Relaxed structures: SnHfNb2S8

One point defect at a time was put into SnHfNb2S8: Sn-on-S antisite (next to 1 Nb and 2 Sn); S vacancy (next to 1 Hf and 2 Nb). The perfect cell has 24 atoms. Its lattice was held, and the atoms relaxed.

SnHfNb2S8 (P2/m), relaxed in r2SCAN+D3(BJ):
{"group": "P2/m", "cell": {"a": 6.252, "b": 3.507, "c": 11.653, "beta": 90.49}, "sites": [["Hf", "1c", 0, 0, 0.5], ["Nb", "1e", 0.5, 0.5, 0], ["Nb", "1h", 0.5, 0.5, 0.5], ["S", "2m", 0.3377, 0, 0.6247], ["S", "2m", 0.3424, 0, 0.1247], ["S", "2n", 0.1736, 0.5, 0.3745], ["S", "2n", 0.1824, 0.5, 0.8745], ["Sn", "1a", 0, 0, 0]]}

A neutral Sn-on-S antisite (next to 1 Nb and 2 Sn) in SnHfNb2S8 (P2/m), 24-atom cell, relaxed in r2SCAN+D3(BJ):
24
Lattice="0 -7.0132 0 6.2524 -3.5066 0.0261 0.0513 3.5066 11.6527" pbc="T T T"
Sn 6.245 -7.088 0.213
S 3.862 -3.445 1.313
S 3.865 -6.809 1.352
S 1.106 -1.53 1.452
Sn 1.538 -5.897 2.461
S 2.054 -3.603 4.257
S 5.246 -5.256 4.415
S 5.292 -1.862 4.354
S 2.285 -0.049 4.558
Nb 3.228 -2.114 5.811
Hf 6.203 -7.058 5.895
Nb 3.213 -5.024 5.873
Hf 0.106 -0.058 5.897
S 4.143 -7.089 7.204
S 1.17 -5.254 7.292
S 1.192 -1.861 7.253
S 4.34 -3.53 7.43
S 4.957 -5.098 10.08
S 2.062 -3.331 10.091
S 2.025 0.076 10.092
S 5.279 -1.741 10.154
Nb 3.298 -1.613 11.29
Nb 3.034 -5.146 11.428
Sn 6.137 -6.826 11.585

A neutral Sn-on-S antisite (next to 1 Nb and 2 Sn) in SnHfNb2S8 (P2/m), 24-atom cell, relaxed in rVV10:
24
Lattice="0 -7.1263 0 6.3574 -3.5632 0.0234 0.0474 3.5632 11.6027" pbc="T T T"
Sn 0.007 -3.628 0.256
S 3.919 -3.551 1.313
S 3.908 -6.949 1.355
S 1.189 -1.593 1.483
Sn 1.541 -5.949 2.441
S 2.077 -3.628 4.233
S 5.357 -1.861 4.323
S 5.314 -5.318 4.383
S 2.308 -0.023 4.557
Nb 3.265 -2.119 5.797
Hf 6.283 -7.146 5.885
Nb 3.253 -5.078 5.857
Hf 0.082 -0.034 5.881
S 4.201 -7.177 7.202
S 1.194 -1.865 7.247
S 1.174 -5.314 7.285
S 4.396 -3.562 7.422
S 5.027 -5.202 9.995
S 2.146 -3.418 9.999
S 5.373 -1.798 10.047
S 2.072 0.022 10.022
Nb 3.392 -1.678 11.215
Nb 3.097 -5.286 11.337
Sn 6.264 -6.96 11.509

A neutral S vacancy (next to 1 Hf and 2 Nb) in SnHfNb2S8 (P2/m), 24-atom cell, relaxed in r2SCAN+D3(BJ):
23
Lattice="0 -7.0132 0 6.2524 -3.5066 0.0261 0.0513 3.5066 11.6527" pbc="T T T"
Sn 6.233 -7.013 0.137
Sn 6.245 -3.507 0.102
S 4.06 -7.013 1.468
S 1.165 -5.277 1.497
S 4.077 -3.507 1.455
S 1.165 -1.736 1.497
S 2.092 -3.507 4.244
S 5.231 -5.2 4.388
S 5.231 -1.814 4.388
Hf 6.178 -7.013 5.824
Nb 3.268 -4.858 5.851
Nb 3.268 -2.155 5.851
Hf 6.074 -3.507 6.047
S 4.094 -7.013 7.111
S 1.186 -5.264 7.136
S 1.186 -1.749 7.136
S 4.287 -3.507 7.611
S 5.176 -5.264 10.248
S 2.144 -3.507 10.196
S 5.176 -1.749 10.248
S 2.124 0 10.209
Nb 3.176 -5.267 11.596
Nb 3.176 -1.747 11.596

A neutral S vacancy (next to 1 Hf and 2 Nb) in SnHfNb2S8 (P2/m), 24-atom cell, relaxed in rVV10:
23
Lattice="0 -7.1263 0 6.3574 -3.5632 0.0234 0.0474 3.5632 11.6027" pbc="T T T"
Sn 6.336 -7.126 0.24
Sn 6.352 -3.563 0.164
S 4.071 -7.126 1.478
S 4.107 -3.563 1.451
S 1.243 -5.373 1.551
S 1.243 -1.753 1.551
S 2.131 -3.563 4.209
S 5.314 -5.286 4.34
S 5.314 -1.84 4.34
Hf 6.271 -7.126 5.794
Nb 3.327 -4.942 5.812
Nb 3.327 -2.184 5.812
Hf 6.18 -3.563 6.01
S 4.16 -7.126 7.086
S 1.21 -5.354 7.102
S 1.21 -1.773 7.102
S 4.361 -3.563 7.585
S 2.167 -3.563 10.115
S 2.134 0 10.138
S 5.24 -5.343 10.183
S 5.24 -1.783 10.183
Nb 3.233 -5.355 11.485
Nb 3.233 -1.771 11.485
